Relaxed structures: AuAg2

Films of AuAg2 with (10-11) faces were cut to different thicknesses. Each has the bulk's composition, and bare surfaces. Indices refer to the conventional cell of the ordered crystal (P-3m1). On the cubic axes of the simpler crystal in which Ag and Au aren't told apart, (10-11) is of the type {111}. The in-plane lattice was held at the bulk's, and all atoms relaxed.

The (10-11) surface of AuAg2 (P-3m1), 4.8 Å film, relaxed in PBE (VASP):
6
Lattice="2.9376 0 0 -1.4688 7.598 0 0 0 15.4055" pbc="T T F"
Au 1.469 0.835 6.47
Ag 0 3.367 6.461
Ag 1.469 5.92 6.511
Au 0 1.72 8.936
Ag 1.469 4.234 8.894
Ag 0 6.787 8.945

The (10-11) surface of AuAg2 (P-3m1), 7.2 Å film, relaxed in PBE (VASP):
9
Lattice="2.9376 0 0 -1.4688 7.598 0 0 0 17.8027" pbc="T T F"
Au 1.469 0.841 6.546
Ag 0 3.379 6.465
Ag 1.469 5.932 6.497
Au 0 1.704 8.901
Ag 1.469 4.252 8.851
Ag 0 6.754 8.952
Ag 0 0.028 11.338
Au 1.469 2.566 11.257
Ag 0 5.073 11.305

The (10-11) surface of AuAg2 (P-3m1), 9.6 Å film, relaxed in PBE (VASP):
12
Lattice="2.9376 0 0 -1.4688 7.598 0 0 0 20.1998" pbc="T T F"
Ag 0 3.394 6.503
Ag 1.469 5.946 6.499
Au 1.469 0.864 6.578
Au 0 1.715 8.941
Ag 1.469 4.259 8.874
Ag 0 6.762 8.931
Ag 0 0 11.326
Au 1.469 2.544 11.259
Ag 0 5.095 11.268
Au 0 3.395 13.621
Ag 1.469 0.865 13.697
Ag 1.469 5.911 13.701

The (10-11) surface of AuAg2 (P-3m1), 12.0 Å film, relaxed in PBE (VASP):
15
Lattice="2.9376 0 0 -1.4688 7.598 0 0 0 22.597" pbc="T T F"
Ag 0 3.388 6.487
Ag 1.469 5.936 6.485
Au 1.469 0.86 6.573
Ag 1.469 4.252 8.874
Ag 0 6.757 8.927
Au 0 1.717 8.959
Ag 0 0.01 11.323
Au 1.469 2.555 11.299
Ag 0 5.101 11.274
Au 0 3.394 13.638
Ag 1.469 0.858 13.723
Ag 1.469 5.952 13.67
Au 1.469 4.25 16.024
Ag 0 1.723 16.11
Ag 0 6.773 16.112
